Relaxed structures from a DFT study of Fe on C's site in C (Fd-3m)

They can include metastable forms and reference structures, such as a clean host or a free molecule. Learned potentials proposed many of the starting structures, and made any amorphous part.

A periodic cell (C127Fe, charge +1, net moment 1 μB), relaxed in HSE06:
128
Lattice="7.1195 -7.1195 0 7.1195 0 7.1195 0 -7.1195 7.1195" pbc="T T T"
C 4.874 -3.986 1.338
C 3.133 -2.239 1.337
C 1.457 -0.542 1.435
C 6.548 -5.662 1.458
C 7.571 -8.468 2.24
C 3.994 -4.891 2.227
C 2.224 -3.116 2.225
C 5.752 -6.67 2.253
C 6.677 -7.561 3.12
C 4.873 -5.779 3.134
C 8.457 -5.787 3.12
C 3.111 -4.003 3.115
C 6.67 -3.989 3.13
C 1.334 -2.235 3.126
C 4.895 -2.224 3.113
C 3.134 -0.449 3.13
C 7.566 -10.234 4.004
C 5.785 -8.455 4.005
C 9.344 -8.455 4.007
C 4.003 -6.677 4.005
C 7.564 -6.673 4.007
C 2.224 -4.893 4.001
C 5.781 -4.893 4.01
C 4.003 -3.114 4.004
C 6.677 -9.344 4.894
C 4.898 -7.564 4.894
C 8.455 -7.565 4.896
C 3.134 -5.78 4.877
C 6.676 -5.784 4.896
C 10.233 -5.784 4.894
C 1.334 -3.993 4.882
C 4.896 -4.004 4.894
C 8.456 -4.005 4.895
C 3.112 -2.226 4.893
C 6.671 -2.24 4.878
C 4.873 -0.45 4.873
C 7.571 -11.999 5.768
C 5.786 -10.234 5.784
C 9.344 -10.232 5.782
C 4.01 -8.456 5.782
C 7.564 -8.454 5.784
C 11.113 -8.457 5.781
C 2.255 -6.672 5.76
C 5.786 -6.675 5.784
C 9.341 -6.673 5.784
C 4.011 -4.893 5.782
C 7.564 -4.894 5.784
C 5.781 -3.119 5.782
C 6.548 -0.566 6.55
C 1.457 -5.685 6.573
C 6.677 -11.12 6.676
C 4.898 -9.345 6.674
C 8.455 -9.343 6.673
C 3.13 -7.565 6.673
C 6.677 -7.564 6.674
C 10.229 -7.565 6.673
C 4.901 -5.784 6.673
C 8.454 -5.784 6.674
C 12.002 -5.785 6.675
C 3.133 -3.99 6.671
C 6.676 -4.006 6.673
C 10.233 -4.004 6.674
C 4.874 -2.243 6.67
C 8.456 -2.228 6.676
Fe 7.526 -13.793 7.564
C 5.754 -11.987 7.568
C 9.372 -11.993 7.561
C 4.002 -10.233 7.563
C 7.564 -10.232 7.564
C 11.122 -10.235 7.565
C 2.252 -8.474 7.567
C 5.786 -8.454 7.563
C 9.341 -8.454 7.564
C 12.874 -8.48 7.558
C 4.012 -6.674 7.564
C 7.564 -6.674 7.563
C 11.115 -6.674 7.564
C 5.787 -4.895 7.564
C 9.341 -4.894 7.563
C 7.564 -3.116 7.563
C 8.456 -11.119 8.451
C 6.676 -9.342 8.454
C 10.233 -9.344 8.453
C 4.901 -7.565 8.454
C 8.454 -7.564 8.453
C 12.002 -7.563 8.453
C 3.13 -5.783 8.454
C 6.677 -5.784 8.454
C 10.229 -5.783 8.454
C 4.899 -4.004 8.453
C 8.455 -4.005 8.454
C 6.677 -2.228 8.451
C 11.129 -12.011 9.345
C 5.781 -10.229 9.344
C 9.343 -10.233 9.343
C 12.905 -10.234 9.342
C 4.011 -8.455 9.345
C 7.564 -8.454 9.343
C 11.119 -8.456 9.345
C 5.786 -6.673 9.343
C 9.342 -6.675 9.343
C 7.564 -4.894 9.343
C 9.375 -13.795 9.368
C 7.564 -11.995 9.363
C 10.236 -11.124 10.233
C 8.455 -9.344 10.232
C 12.016 -9.344 10.233
C 6.676 -7.565 10.231
C 10.233 -7.564 10.233
C 4.898 -5.784 10.233
C 8.455 -5.784 10.231
C 6.677 -4.004 10.232
C 11.122 -13.791 11.122
C 9.344 -12.013 11.125
C 12.904 -12.012 11.122
C 7.565 -10.234 11.123
C 11.124 -10.233 11.123
C 5.781 -8.455 11.117
C 9.344 -8.455 11.122
C 7.564 -6.674 11.121
C 12.016 -11.124 12.014
C 10.236 -9.344 12.014
C 8.457 -7.562 12.007
C 6.676 -5.786 12.007
C 12.871 -13.797 12.873
C 11.119 -12.012 12.902
C 9.342 -10.234 12.904
C 7.564 -8.471 12.884

A periodic cell (C127Fe), relaxed in HSE06:
128
Lattice="7.1195 -7.1195 0 7.1195 0 7.1195 0 -7.1195 7.1195" pbc="T T T"
C 4.879 -3.988 1.333
C 3.13 -2.239 1.334
C 6.565 -5.674 1.444
C 1.44 -0.549 1.438
C 7.575 -8.479 2.249
C 5.759 -6.667 2.249
C 3.998 -4.893 2.226
C 2.225 -3.119 2.226
C 6.677 -7.564 3.12
C 4.879 -5.786 3.13
C 8.455 -5.786 3.119
C 3.114 -4.005 3.113
C 6.674 -3.988 3.13
C 1.333 -2.24 3.129
C 4.896 -2.223 3.113
C 3.13 -0.444 3.129
C 7.567 -10.234 4.004
C 5.784 -8.454 4.005
C 9.345 -8.456 4.008
C 4.003 -6.672 4.004
C 7.563 -6.674 4.007
C 2.225 -4.892 3.999
C 5.781 -4.893 4.009
C 4.003 -3.114 4.004
C 6.676 -9.343 4.894
C 4.895 -7.564 4.894
C 8.455 -7.564 4.896
C 3.13 -5.785 4.879
C 6.675 -5.784 4.896
C 10.234 -5.785 4.894
C 1.333 -3.989 4.879
C 4.896 -4.005 4.895
C 8.455 -4.005 4.894
C 3.114 -2.224 4.894
C 6.675 -2.24 4.878
C 4.879 -0.443 4.878
C 7.575 -11.988 5.758
C 5.784 -10.232 5.784
C 9.344 -10.229 5.782
C 4.005 -8.454 5.784
C 7.563 -8.453 5.784
C 11.118 -8.456 5.782
C 2.247 -6.665 5.761
C 5.784 -6.675 5.784
C 9.342 -6.674 5.784
C 4.008 -4.893 5.782
C 7.564 -4.895 5.784
C 5.782 -3.119 5.782
C 1.44 -5.68 6.569
C 6.565 -0.554 6.564
C 6.677 -11.117 6.674
C 4.896 -9.344 6.674
C 8.455 -9.342 6.673
C 3.121 -7.563 6.674
C 6.675 -7.564 6.674
C 10.232 -7.564 6.673
C 4.897 -5.784 6.673
C 8.455 -5.784 6.674
C 12.009 -5.785 6.675
C 3.13 -3.99 6.674
C 6.675 -4.006 6.673
C 10.235 -4.005 6.674
C 4.879 -2.241 6.675
C 8.455 -2.23 6.675
Fe 7.55 -13.794 7.564
C 5.76 -11.989 7.57
C 9.367 -11.991 7.555
C 4.003 -10.233 7.565
C 7.564 -10.231 7.564
C 11.122 -10.234 7.562
C 2.247 -8.477 7.572
C 5.784 -8.453 7.563
C 9.343 -8.453 7.564
C 12.879 -8.479 7.557
C 4.006 -6.674 7.564
C 7.563 -6.674 7.563
C 11.12 -6.674 7.563
C 5.784 -4.895 7.564
C 9.343 -4.894 7.563
C 7.563 -3.117 7.563
C 8.455 -11.118 8.452
C 6.675 -9.342 8.453
C 10.234 -9.343 8.453
C 4.897 -7.564 8.454
C 8.455 -7.564 8.453
C 12.009 -7.563 8.453
C 3.121 -5.785 8.453
C 6.676 -5.784 8.453
C 10.233 -5.784 8.454
C 4.896 -4.005 8.453
C 8.455 -4.006 8.454
C 6.677 -2.231 8.454
C 11.125 -12.014 9.343
C 5.781 -10.229 9.345
C 9.343 -10.232 9.343
C 12.903 -10.236 9.343
C 4.008 -8.455 9.345
C 7.564 -8.453 9.342
C 11.122 -8.453 9.343
C 5.784 -6.674 9.343
C 9.343 -6.674 9.343
C 7.563 -4.895 9.343
C 9.367 -13.803 9.366
C 7.558 -11.991 9.366
C 10.234 -11.124 10.233
C 8.455 -9.343 10.233
C 12.015 -9.343 10.233
C 6.675 -7.564 10.231
C 10.234 -7.564 10.233
C 4.896 -5.784 10.233
C 8.455 -5.784 10.231
C 6.676 -4.004 10.233
C 11.122 -13.795 11.123
C 9.343 -12.014 11.125
C 12.903 -12.014 11.121
C 7.563 -10.234 11.123
C 11.123 -10.234 11.123
C 5.781 -8.455 11.118
C 9.343 -8.454 11.122
C 7.563 -6.674 11.12
C 12.015 -11.124 12.014
C 10.235 -9.343 12.014
C 8.455 -7.562 12.008
C 6.677 -5.784 12.007
C 12.878 -13.801 12.878
C 11.121 -12.014 12.903
C 9.343 -10.235 12.904
C 7.559 -8.476 12.88

A periodic cell (C127Fe, charge -1, net moment 1 μB), relaxed in HSE06:
128
Lattice="7.1195 -7.1195 0 7.1195 0 7.1195 0 -7.1195 7.1195" pbc="T T T"
C 4.884 -3.992 1.329
C 3.132 -2.245 1.333
C 6.588 -5.702 1.419
C 1.433 -0.606 1.5
C 5.768 -6.662 2.243
C 4.003 -4.895 2.223
C 2.225 -3.123 2.229
C 7.576 -8.501 2.272
C 6.675 -7.568 3.12
C 4.884 -5.789 3.126
C 8.453 -5.789 3.119
C 3.117 -4.007 3.111
C 6.678 -3.991 3.127
C 1.329 -2.254 3.144
C 4.898 -2.224 3.114
C 3.133 -0.443 3.135
C 7.565 -10.234 4.004
C 5.781 -8.453 4.007
C 9.344 -8.458 4.013
C 4.005 -6.67 4
C 7.561 -6.676 4.007
C 2.225 -4.89 3.995
C 5.783 -4.893 4.006
C 4.004 -3.114 4.004
C 6.672 -9.343 4.894
C 4.891 -7.563 4.895
C 8.454 -7.565 4.897
C 3.133 -5.786 4.872
C 6.673 -5.785 4.896
C 10.235 -5.785 4.895
C 1.329 -3.974 4.863
C 4.898 -4.004 4.894
C 8.454 -4.006 4.895
C 3.117 -2.221 4.897
C 6.679 -2.238 4.88
C 4.884 -0.439 4.881
C 7.576 -11.966 5.735
C 5.781 -10.231 5.785
C 9.344 -10.225 5.779
C 3.996 -8.45 5.787
C 7.561 -8.453 5.785
C 11.122 -8.453 5.784
C 5.78 -6.674 5.786
C 9.343 -6.674 5.785
C 2.239 -6.648 5.75
C 4.006 -4.89 5.779
C 7.562 -4.895 5.786
C 5.783 -3.117 5.783
C 1.433 -5.622 6.508
C 6.588 -0.527 6.589
C 6.675 -11.119 6.67
C 4.891 -9.343 6.674
C 8.454 -9.341 6.673
C 3.103 -7.559 6.678
C 6.672 -7.564 6.674
C 10.235 -7.563 6.675
C 4.89 -5.784 6.673
C 8.454 -5.785 6.675
C 12.018 -5.785 6.675
C 3.132 -3.984 6.675
C 6.673 -4.006 6.675
C 10.235 -4.006 6.674
C 4.884 -2.236 6.678
C 8.452 -2.228 6.678
C 9.357 -11.983 7.538
Fe 7.659 -13.793 7.563
C 5.769 -11.997 7.575
C 4.005 -10.237 7.568
C 7.561 -10.232 7.561
C 11.124 -10.23 7.559
C 2.238 -8.485 7.589
C 5.78 -8.452 7.564
C 9.343 -8.453 7.563
C 12.888 -8.471 7.552
C 3.995 -6.674 7.563
C 7.561 -6.674 7.563
C 11.127 -6.674 7.564
C 5.78 -4.896 7.563
C 9.342 -4.895 7.564
C 7.561 -3.116 7.566
C 8.452 -11.12 8.449
C 3.103 -5.789 8.449
C 6.673 -9.342 8.453
C 10.235 -9.342 8.453
C 4.891 -7.564 8.454
C 8.454 -7.563 8.453
C 12.018 -7.563 8.453
C 6.672 -5.785 8.453
C 10.235 -5.785 8.452
C 4.891 -4.006 8.453
C 8.454 -4.007 8.454
C 6.675 -2.229 8.457
C 11.115 -12.017 9.34
C 5.782 -10.231 9.344
C 9.34 -10.232 9.341
C 12.9 -10.237 9.342
C 4.007 -8.458 9.348
C 7.562 -8.453 9.341
C 11.123 -8.452 9.341
C 5.78 -6.674 9.342
C 9.343 -6.674 9.342
C 7.561 -4.895 9.343
C 9.359 -13.819 9.376
C 7.553 -11.997 9.361
C 10.23 -11.125 10.232
C 8.454 -9.342 10.232
C 12.013 -9.344 10.234
C 6.673 -7.563 10.231
C 10.235 -7.563 10.232
C 4.891 -5.785 10.232
C 8.454 -5.784 10.23
C 6.672 -4.005 10.233
C 11.125 -13.798 11.127
C 9.34 -12.017 11.125
C 12.901 -12.015 11.12
C 7.562 -10.234 11.123
C 11.118 -10.233 11.123
C 5.783 -8.455 11.12
C 9.34 -8.451 11.121
C 7.561 -6.672 11.12
C 12.013 -11.123 12.013
C 10.229 -9.342 12.015
C 8.453 -7.56 12.008
C 6.675 -5.781 12.008
C 12.887 -13.805 12.885
C 11.124 -12.016 12.905
C 9.34 -10.236 12.907
C 7.553 -8.471 12.885

A periodic cell (C127Fe, charge -2, net moment 2 μB), relaxed in HSE06:
128
Lattice="7.1195 -7.1195 0 7.1195 0 7.1195 0 -7.1195 7.1195" pbc="T T T"
C 4.877 -3.989 1.326
C 3.137 -2.245 1.328
C 6.542 -5.701 1.422
C 1.482 -0.593 1.488
C 7.589 -8.478 2.25
C 5.754 -6.66 2.242
C 3.998 -4.893 2.225
C 2.225 -3.119 2.227
C 6.677 -7.564 3.111
C 4.877 -5.793 3.13
C 8.452 -5.791 3.109
C 3.113 -4.006 3.112
C 6.678 -3.995 3.124
C 1.326 -2.245 3.135
C 4.898 -2.224 3.113
C 3.138 -0.438 3.136
C 7.572 -10.234 4.004
C 5.786 -8.452 4.003
C 9.345 -8.457 4.009
C 4.005 -6.67 4
C 7.561 -6.675 4
C 2.225 -4.892 3.998
C 5.78 -4.895 4.005
C 4.003 -3.114 4.004
C 6.676 -9.345 4.893
C 4.895 -7.564 4.892
C 8.453 -7.564 4.894
C 3.138 -5.791 4.871
C 6.674 -5.784 4.893
C 10.232 -5.784 4.892
C 1.326 -3.983 4.872
C 4.898 -4.005 4.895
C 8.453 -4.003 4.893
C 3.113 -2.222 4.896
C 6.678 -2.234 4.883
C 4.877 -0.436 4.878
C 7.589 -11.989 5.758
C 5.786 -10.236 5.785
C 9.344 -10.229 5.781
C 4.004 -8.451 5.787
C 7.562 -8.454 5.784
C 11.117 -8.455 5.782
C 5.783 -6.674 5.783
C 9.34 -6.675 5.783
C 2.253 -6.648 5.756
C 4.01 -4.892 5.78
C 7.561 -4.893 5.783
C 5.78 -3.115 5.784
C 1.482 -5.636 6.52
C 6.542 -0.528 6.585
C 6.677 -11.13 6.674
C 4.895 -9.346 6.673
C 8.453 -9.344 6.674
C 3.117 -7.561 6.676
C 6.674 -7.565 6.674
C 10.231 -7.564 6.674
C 4.897 -5.784 6.674
C 8.454 -5.783 6.672
C 12.006 -5.784 6.673
C 3.138 -3.983 6.68
C 6.674 -4.002 6.674
C 10.232 -4.002 6.673
C 4.877 -2.239 6.682
C 8.452 -2.218 6.681
C 9.372 -11.988 7.537
C 12.874 -8.47 7.548
Fe 7.623 -13.794 7.563
C 5.755 -11.998 7.579
C 4.005 -10.237 7.569
C 7.561 -10.239 7.562
C 11.124 -10.23 7.559
C 2.253 -8.479 7.59
C 5.783 -8.455 7.563
C 9.34 -8.455 7.563
C 4.003 -6.674 7.564
C 7.562 -6.674 7.563
C 11.119 -6.674 7.564
C 5.784 -4.893 7.564
C 9.34 -4.893 7.564
C 7.561 -3.109 7.565
C 8.452 -11.13 8.446
C 6.675 -9.346 8.453
C 10.231 -9.346 8.454
C 4.897 -7.564 8.454
C 8.453 -7.565 8.454
C 12.006 -7.564 8.454
C 3.117 -5.786 8.451
C 6.674 -5.784 8.454
C 10.231 -5.784 8.453
C 4.895 -4.002 8.454
C 8.453 -4.003 8.454
C 6.678 -2.219 8.453
C 11.123 -12.016 9.34
C 5.78 -10.233 9.343
C 9.337 -10.238 9.34
C 12.906 -10.232 9.341
C 4.01 -8.457 9.347
C 7.561 -8.455 9.344
C 11.117 -8.453 9.342
C 5.783 -6.674 9.345
C 9.34 -6.673 9.344
C 7.562 -4.894 9.343
C 9.373 -13.82 9.371
C 7.543 -12.007 9.352
C 10.232 -11.126 10.232
C 8.453 -9.345 10.234
C 12.014 -9.343 10.232
C 6.675 -7.563 10.234
C 10.231 -7.564 10.235
C 4.895 -5.783 10.235
C 8.453 -5.784 10.233
C 6.676 -4.003 10.234
C 11.124 -13.799 11.127
C 9.337 -12.017 11.12
C 12.906 -12.015 11.124
C 7.557 -10.234 11.123
C 11.121 -10.233 11.123
C 5.78 -8.453 11.121
C 9.338 -8.451 11.126
C 7.561 -6.673 11.127
C 12.014 -11.125 12.014
C 10.232 -9.342 12.016
C 8.453 -7.557 12.017
C 6.677 -5.784 12.017
C 12.873 -13.808 12.885
C 11.117 -12.015 12.904
C 9.336 -10.23 12.907
C 7.543 -8.46 12.895

A periodic cell (C127Fe, charge -3, net moment 3 μB), relaxed in HSE06:
128
Lattice="7.1195 -7.1195 0 7.1195 0 7.1195 0 -7.1195 7.1195" pbc="T T T"
C 4.875 -3.985 1.325
C 3.134 -2.243 1.324
C 6.537 -5.651 1.468
C 1.473 -0.584 1.475
C 7.59 -8.471 2.242
C 5.764 -6.648 2.241
C 3.999 -4.892 2.227
C 2.224 -3.117 2.226
C 6.679 -7.56 3.107
C 4.876 -5.794 3.133
C 8.452 -5.787 3.11
C 3.111 -4.006 3.112
C 6.684 -3.986 3.132
C 1.325 -2.243 3.133
C 4.896 -2.222 3.111
C 3.134 -0.434 3.133
C 7.573 -10.234 4.004
C 9.344 -8.456 4.007
C 5.788 -8.45 4.003
C 4.003 -6.667 4.002
C 7.563 -6.673 3.999
C 2.224 -4.893 4.001
C 5.78 -4.892 4.007
C 4.003 -3.114 4.004
C 6.677 -9.344 4.893
C 4.895 -7.563 4.893
C 8.454 -7.563 4.893
C 3.134 -5.795 4.875
C 6.675 -5.784 4.892
C 10.236 -5.785 4.893
C 1.325 -3.985 4.874
C 4.896 -4.007 4.897
C 8.456 -4.003 4.892
C 3.111 -2.223 4.896
C 6.684 -2.243 4.875
C 4.875 -0.435 4.874
C 7.59 -11.996 5.766
C 5.789 -10.235 5.787
C 9.344 -10.231 5.782
C 7.564 -8.453 5.784
C 11.119 -8.456 5.781
C 4.002 -8.449 5.788
C 5.783 -6.673 5.783
C 9.343 -6.675 5.783
C 2.241 -6.647 5.764
C 4.005 -4.893 5.782
C 7.562 -4.893 5.783
C 5.78 -3.117 5.781
C 1.472 -5.644 6.533
C 6.537 -0.577 6.539
C 6.679 -11.131 6.678
C 4.894 -9.346 6.673
C 8.454 -9.344 6.675
C 3.11 -7.561 6.676
C 6.674 -7.564 6.674
C 10.235 -7.564 6.674
C 4.894 -5.785 6.674
C 8.456 -5.783 6.672
C 12.02 -5.787 6.677
C 3.134 -3.985 6.684
C 6.675 -4.003 6.674
C 10.236 -4.004 6.674
C 4.876 -2.244 6.683
C 8.452 -2.22 6.676
C 9.362 -11.993 7.536
C 12.883 -8.472 7.537
Fe 7.575 -13.794 7.564
C 5.763 -11.996 7.59
C 4.003 -10.235 7.571
C 7.563 -10.239 7.564
C 11.122 -10.232 7.557
C 2.243 -8.474 7.591
C 5.782 -8.455 7.564
C 9.343 -8.454 7.563
C 3.998 -6.674 7.563
C 7.564 -6.673 7.563
C 11.127 -6.674 7.564
C 5.783 -4.894 7.563
C 9.343 -4.894 7.564
C 7.563 -3.11 7.563
C 6.679 -2.217 8.449
C 8.452 -11.128 8.451
C 6.675 -9.345 8.453
C 10.236 -9.344 8.453
C 4.895 -7.563 8.453
C 8.455 -7.565 8.455
C 12.02 -7.561 8.45
C 3.11 -5.787 8.45
C 6.674 -5.785 8.454
C 10.236 -5.784 8.453
C 4.894 -4.003 8.454
C 8.454 -4.003 8.453
C 11.121 -12.018 9.339
C 5.781 -10.23 9.345
C 9.339 -10.235 9.339
C 12.908 -10.233 9.339
C 4.006 -8.455 9.345
C 7.563 -8.455 9.345
C 11.124 -8.449 9.339
C 5.782 -6.675 9.345
C 9.343 -6.673 9.343
C 7.564 -4.895 9.343
C 9.361 -13.82 9.363
C 7.536 -11.994 9.363
C 10.234 -11.125 10.232
C 8.456 -9.345 10.235
C 12.018 -9.342 10.231
C 6.675 -7.564 10.234
C 10.235 -7.563 10.234
C 4.894 -5.783 10.235
C 8.454 -5.785 10.234
C 6.676 -4.004 10.234
C 11.122 -13.801 11.124
C 9.339 -12.018 11.121
C 12.908 -12.018 11.125
C 7.559 -10.234 11.123
C 11.124 -10.233 11.123
C 5.78 -8.456 11.12
C 9.34 -8.45 11.125
C 7.563 -6.675 11.129
C 12.017 -11.126 12.015
C 10.234 -9.343 12.015
C 8.452 -7.562 12.017
C 6.679 -5.788 12.02
C 12.883 -13.82 12.886
C 11.125 -12.019 12.908
C 9.339 -10.232 12.908
C 7.536 -8.474 12.883

A periodic cell (C127Fe, charge -2), relaxed in HSE06:
128
Lattice="7.1195 -7.1195 0 7.1195 0 7.1195 0 -7.1195 7.1195" pbc="T T T"
C 4.888 -3.999 1.327
C 3.127 -2.244 1.332
C 6.607 -5.739 1.409
C 1.393 -0.594 1.488
C 5.773 -6.665 2.24
C 4.004 -4.896 2.224
C 2.221 -3.122 2.229
C 7.572 -8.495 2.267
C 6.672 -7.57 3.121
C 4.887 -5.795 3.123
C 8.449 -5.791 3.122
C 3.115 -4.008 3.109
C 6.679 -3.996 3.126
C 1.322 -2.25 3.139
C 4.896 -2.225 3.114
C 3.128 -0.443 3.134
C 7.568 -10.226 3.996
C 5.779 -8.454 4.01
C 9.341 -8.459 4.012
C 4.008 -6.669 3.995
C 7.558 -6.679 4.008
C 2.223 -4.888 3.992
C 5.781 -4.895 4.006
C 4.002 -3.115 4.004
C 6.672 -9.344 4.895
C 4.888 -7.565 4.897
C 8.452 -7.565 4.898
C 3.138 -5.788 4.866
C 6.672 -5.787 4.896
C 10.234 -5.786 4.898
C 1.322 -3.964 4.853
C 4.897 -4.005 4.895
C 8.452 -4.007 4.897
C 3.116 -2.22 4.898
C 6.679 -2.236 4.885
C 4.888 -0.437 4.888
C 7.579 -11.966 5.733
C 2.243 -6.649 5.74
C 5.781 -10.233 5.788
C 9.341 -10.222 5.777
C 3.991 -8.451 5.79
C 7.56 -8.454 5.786
C 11.124 -8.453 5.785
C 5.777 -6.675 5.787
C 9.342 -6.676 5.787
C 4.006 -4.891 5.78
C 7.559 -4.897 5.787
C 5.781 -3.116 5.785
C 1.487 -5.562 6.444
C 6.609 -0.514 6.626
C 6.676 -11.124 6.67
C 4.889 -9.343 6.674
C 8.452 -9.341 6.674
C 3.096 -7.559 6.68
C 6.67 -7.565 6.675
C 10.236 -7.564 6.676
C 4.888 -5.786 6.675
C 8.453 -5.786 6.675
C 12.021 -5.789 6.678
C 3.136 -3.978 6.678
C 6.671 -4.006 6.676
C 10.234 -4.008 6.675
C 4.888 -2.232 6.684
C 8.449 -2.23 6.68
Fe 7.755 -13.731 7.506
C 9.362 -11.972 7.538
C 5.778 -12.01 7.58
C 4.004 -10.239 7.57
C 7.559 -10.235 7.562
C 11.128 -10.226 7.559
C 2.226 -8.486 7.594
C 5.778 -8.454 7.565
C 9.341 -8.453 7.564
C 12.894 -8.468 7.554
C 3.989 -6.675 7.564
C 7.559 -6.675 7.565
C 11.127 -6.676 7.566
C 5.777 -4.897 7.564
C 9.342 -4.897 7.566
C 7.558 -3.117 7.568
C 8.451 -11.123 8.45
C 3.096 -5.791 8.448
C 6.672 -9.345 8.453
C 10.234 -9.343 8.453
C 4.887 -7.565 8.454
C 8.453 -7.565 8.454
C 12.019 -7.565 8.454
C 6.669 -5.785 8.454
C 10.236 -5.787 8.454
C 4.888 -4.007 8.454
C 8.452 -4.008 8.454
C 6.673 -2.23 8.46
C 11.11 -12.02 9.341
C 5.781 -10.234 9.345
C 9.337 -10.234 9.341
C 12.899 -10.239 9.343
C 4.003 -8.458 9.348
C 7.559 -8.454 9.344
C 11.122 -8.453 9.341
C 5.777 -6.675 9.343
C 9.341 -6.675 9.343
C 7.56 -4.896 9.343
C 9.346 -13.824 9.378
C 7.548 -12.006 9.359
C 10.228 -11.126 10.234
C 8.453 -9.344 10.233
C 12.012 -9.346 10.235
C 6.671 -7.564 10.234
C 10.234 -7.564 10.232
C 4.889 -5.785 10.233
C 8.452 -5.785 10.23
C 6.672 -4.005 10.233
C 11.124 -13.799 11.129
C 9.338 -12.019 11.127
C 12.9 -12.017 11.121
C 7.559 -10.235 11.125
C 11.118 -10.236 11.125
C 5.781 -8.456 11.123
C 9.337 -8.452 11.122
C 7.56 -6.672 11.124
C 12.013 -11.126 12.015
C 10.227 -9.344 12.016
C 8.452 -7.561 12.011
C 6.676 -5.78 12.011
C 12.897 -13.81 12.897
C 11.125 -12.019 12.909
C 9.337 -10.237 12.908
C 7.548 -8.468 12.895

A periodic cell (C127Fe, charge +1, net moment 1 μB), relaxed in DD-RSH-CAM:
128
Lattice="7.1195 -7.1195 0 7.1195 0 7.1195 0 -7.1195 7.1195" pbc="T T T"
C 4.872 -3.983 1.339
C 3.134 -2.241 1.338
C 1.464 -0.553 1.442
C 6.541 -5.65 1.463
C 7.572 -8.472 2.241
C 3.994 -4.891 2.227
C 2.224 -3.118 2.225
C 5.753 -6.671 2.251
C 6.678 -7.562 3.119
C 4.873 -5.779 3.133
C 8.456 -5.786 3.119
C 3.112 -4.003 3.115
C 6.67 -3.987 3.13
C 1.335 -2.238 3.127
C 4.895 -2.224 3.114
C 3.134 -0.448 3.13
C 7.566 -10.234 4.004
C 5.785 -8.454 4.004
C 9.344 -8.455 4.007
C 4.003 -6.677 4.005
C 7.564 -6.674 4.006
C 2.224 -4.893 4.001
C 5.781 -4.893 4.01
C 4.003 -3.114 4.004
C 6.677 -9.344 4.894
C 4.898 -7.564 4.894
C 8.455 -7.564 4.895
C 3.134 -5.781 4.878
C 6.676 -5.784 4.896
C 10.233 -5.784 4.894
C 1.335 -3.991 4.881
C 4.895 -4.005 4.894
C 8.456 -4.005 4.895
C 3.112 -2.226 4.892
C 6.67 -2.241 4.877
C 4.873 -0.449 4.875
C 7.571 -11.995 5.766
C 5.785 -10.232 5.784
C 9.344 -10.23 5.782
C 4.009 -8.456 5.782
C 7.564 -8.453 5.784
C 11.113 -8.457 5.781
C 2.254 -6.672 5.761
C 5.786 -6.675 5.784
C 9.341 -6.673 5.783
C 4.011 -4.893 5.782
C 7.564 -4.895 5.784
C 5.781 -3.121 5.782
C 6.54 -0.577 6.545
C 1.464 -5.674 6.566
C 6.676 -11.117 6.676
C 4.898 -9.344 6.673
C 8.455 -9.342 6.673
C 3.129 -7.565 6.673
C 6.677 -7.564 6.674
C 10.229 -7.565 6.673
C 4.901 -5.784 6.673
C 8.454 -5.785 6.674
C 12.002 -5.784 6.676
C 3.134 -3.988 6.67
C 6.676 -4.007 6.673
C 10.233 -4.005 6.674
C 4.872 -2.246 6.669
C 8.457 -2.23 6.676
Fe 7.526 -13.793 7.564
C 5.751 -11.982 7.568
C 9.374 -11.989 7.56
C 4.002 -10.232 7.562
C 7.564 -10.23 7.564
C 11.122 -10.235 7.566
C 2.254 -8.478 7.567
C 5.786 -8.453 7.563
C 9.341 -8.454 7.564
C 12.871 -8.485 7.559
C 4.012 -6.674 7.564
C 7.564 -6.674 7.563
C 11.115 -6.674 7.564
C 5.786 -4.895 7.564
C 9.341 -4.894 7.563
C 7.564 -3.118 7.563
C 8.457 -11.117 8.451
C 6.676 -9.341 8.454
C 10.233 -9.344 8.453
C 4.901 -7.564 8.454
C 8.454 -7.564 8.453
C 12.002 -7.564 8.452
C 3.13 -5.783 8.453
C 6.677 -5.785 8.454
C 10.229 -5.783 8.454
C 4.899 -4.005 8.454
C 8.455 -4.006 8.454
C 6.677 -2.231 8.451
C 11.129 -12.012 9.345
C 5.781 -10.227 9.345
C 9.343 -10.232 9.344
C 12.905 -10.235 9.343
C 4.011 -8.455 9.345
C 7.564 -8.453 9.343
C 11.119 -8.456 9.345
C 5.786 -6.673 9.344
C 9.342 -6.675 9.343
C 7.564 -4.895 9.343
C 9.374 -13.795 9.366
C 7.564 -11.992 9.363
C 10.236 -11.124 10.233
C 8.455 -9.343 10.233
C 12.016 -9.344 10.233
C 6.676 -7.564 10.231
C 10.233 -7.564 10.233
C 4.898 -5.784 10.234
C 8.455 -5.784 10.232
C 6.677 -4.005 10.233
C 11.122 -13.791 11.122
C 9.344 -12.013 11.124
C 12.904 -12.013 11.123
C 7.566 -10.234 11.123
C 11.124 -10.233 11.123
C 5.781 -8.455 11.117
C 9.344 -8.455 11.122
C 7.564 -6.674 11.121
C 12.016 -11.124 12.014
C 10.236 -9.344 12.014
C 8.456 -7.562 12.008
C 6.677 -5.786 12.008
C 12.872 -13.796 12.876
C 11.119 -12.012 12.902
C 9.343 -10.235 12.904
C 7.563 -8.474 12.884
